Relaxed structures: In2Al3As5

In In2Al3As5, every As atom was replaced by N or P. Each began in the structure of In2Al3As5, and the atoms and the lattice relaxed within its symmetry.

In2Al3As5 (I-4m2), relaxed in r2SCAN (our DFT code):
{"group": "I-4m2", "cell": {"a": 4.131, "c": 29.246}, "sites": [["Al", "2a", 0, 0, 0], ["Al", "4e", 0, 0, 0.2028], ["As", "2c", 0, 0.5, 0.25], ["As", "4f", 0, 0.5, 0.0464], ["As", "4f", 0, 0.5, 0.6564], ["In", "4e", 0, 0, 0.3986]]}

In2Al3As5 (I-4m2), relaxed in LDA (VASP):
{"group": "I-4m2", "cell": {"a": 4.102, "c": 28.924}, "sites": [["Al", "2a", 0, 0, 0], ["Al", "4e", 0, 0, 0.2026], ["As", "2c", 0, 0.5, 0.25], ["As", "4f", 0, 0.5, 0.0466], ["As", "4f", 0, 0.5, 0.656], ["In", "4e", 0, 0, 0.3987]]}

In2Al3As5 (I-4m2), relaxed in TM (VASP):
{"group": "I-4m2", "cell": {"a": 4.112, "c": 29.108}, "sites": [["Al", "2a", 0, 0, 0], ["Al", "4e", 0, 0, 0.2029], ["As", "2c", 0, 0.5, 0.25], ["As", "4f", 0, 0.5, 0.0463], ["As", "4f", 0, 0.5, 0.6567], ["In", "4e", 0, 0, 0.3984]]}

In2Al3N5 (I-4m2), relaxed in r2SCAN (our DFT code):
{"group": "I-4m2", "cell": {"a": 3.254, "c": 23.21}, "sites": [["Al", "2a", 0, 0, 0], ["Al", "4e", 0, 0, 0.2059], ["In", "4e", 0, 0, 0.397], ["N", "2c", 0, 0.5, 0.25], ["N", "4f", 0, 0.5, 0.0433], ["N", "4f", 0, 0.5, 0.6627]]}

In2Al3N5 (I-4m2), relaxed in PBEsol (our DFT code):
{"group": "I-4m2", "cell": {"a": 3.259, "c": 23.127}, "sites": [["Al", "2a", 0, 0, 0], ["Al", "4e", 0, 0, 0.2058], ["In", "4e", 0, 0, 0.397], ["N", "2c", 0, 0.5, 0.25], ["N", "4f", 0, 0.5, 0.0434], ["N", "4f", 0, 0.5, 0.6625]]}

In2Al3N5 (I-4m2), relaxed in LDA (VASP):
{"group": "I-4m2", "cell": {"a": 3.237, "c": 22.969}, "sites": [["Al", "2b", 0, 0, 0.5], ["Al", "4e", 0, 0, 0.2942], ["In", "4e", 0, 0, 0.103], ["N", "2d", 0, 0.5, 0.75], ["N", "4f", 0, 0.5, 0.1624], ["N", "4f", 0, 0.5, 0.5434]]}

In2Al3N5 (I-4m2), relaxed in TM (VASP):
{"group": "I-4m2", "cell": {"a": 3.253, "c": 23.191}, "sites": [["Al", "2a", 0, 0, 0], ["Al", "4e", 0, 0, 0.2061], ["In", "4e", 0, 0, 0.3968], ["N", "2c", 0, 0.5, 0.25], ["N", "4f", 0, 0.5, 0.0429], ["N", "4f", 0, 0.5, 0.6634]]}

In2Al3P5 (I-4m2), relaxed in PBEsol (our DFT code):
{"group": "I-4m2", "cell": {"a": 3.981, "c": 28.111}, "sites": [["Al", "2a", 0, 0, 0], ["Al", "4e", 0, 0, 0.2029], ["In", "4e", 0, 0, 0.3985], ["P", "2c", 0, 0.5, 0.25], ["P", "4f", 0, 0.5, 0.0463], ["P", "4f", 0, 0.5, 0.6566]]}

In2Al3P5 (I-4m2), relaxed in LDA (VASP):
{"group": "I-4m2", "cell": {"a": 3.958, "c": 27.923}, "sites": [["Al", "2a", 0, 0, 0], ["Al", "4e", 0, 0, 0.2028], ["In", "4e", 0, 0, 0.3986], ["P", "2c", 0, 0.5, 0.25], ["P", "4f", 0, 0.5, 0.0464], ["P", "4f", 0, 0.5, 0.6564]]}

In2Al3P5 (I-4m2), relaxed in TM (VASP):
{"group": "I-4m2", "cell": {"a": 3.968, "c": 28.096}, "sites": [["Al", "2b", 0, 0, 0.5], ["Al", "4e", 0, 0, 0.2969], ["In", "4e", 0, 0, 0.1017], ["P", "2d", 0, 0.5, 0.75], ["P", "4f", 0, 0.5, 0.1571], ["P", "4f", 0, 0.5, 0.5461]]}

In2Al3P5 (I-4m2), held on the lattice of In2Al3As5, relaxed in r2SCAN (our DFT code):
{"group": "I-4m2", "cell": {"a": 4.131, "c": 29.247}, "sites": [["Al", "2a", 0, 0, 0], ["Al", "4e", 0, 0, 0.2029], ["In", "4e", 0, 0, 0.3985], ["P", "2c", 0, 0.5, 0.25], ["P", "4f", 0, 0.5, 0.0464], ["P", "4f", 0, 0.5, 0.6565]]}

In2Al3P5 (I-4m2), held on the lattice of In2Al3As5, relaxed in PBEsol (our DFT code):
{"group": "I-4m2", "cell": {"a": 4.127, "c": 29.129}, "sites": [["Al", "2a", 0, 0, 0], ["Al", "4e", 0, 0, 0.2028], ["In", "4e", 0, 0, 0.3986], ["P", "2c", 0, 0.5, 0.25], ["P", "4f", 0, 0.5, 0.0465], ["P", "4f", 0, 0.5, 0.6563]]}

In2Al3P5 (I-4m2), held on the lattice of In2Al3As5, relaxed in LDA (VASP):
{"group": "I-4m2", "cell": {"a": 4.102, "c": 28.924}, "sites": [["Al", "2b", 0, 0, 0.5], ["Al", "4e", 0, 0, 0.2973], ["In", "4e", 0, 0, 0.1014], ["P", "2d", 0, 0.5, 0.75], ["P", "4f", 0, 0.5, 0.1561], ["P", "4f", 0, 0.5, 0.5466]]}

In2Al3P5 (I-4m2), held on the lattice of In2Al3As5, relaxed in TM (VASP):
{"group": "I-4m2", "cell": {"a": 4.112, "c": 29.11}, "sites": [["Al", "2a", 0, 0, 0], ["Al", "4e", 0, 0, 0.203], ["In", "4e", 0, 0, 0.3985], ["P", "2c", 0, 0.5, 0.25], ["P", "4f", 0, 0.5, 0.0461], ["P", "4f", 0, 0.5, 0.6568]]}
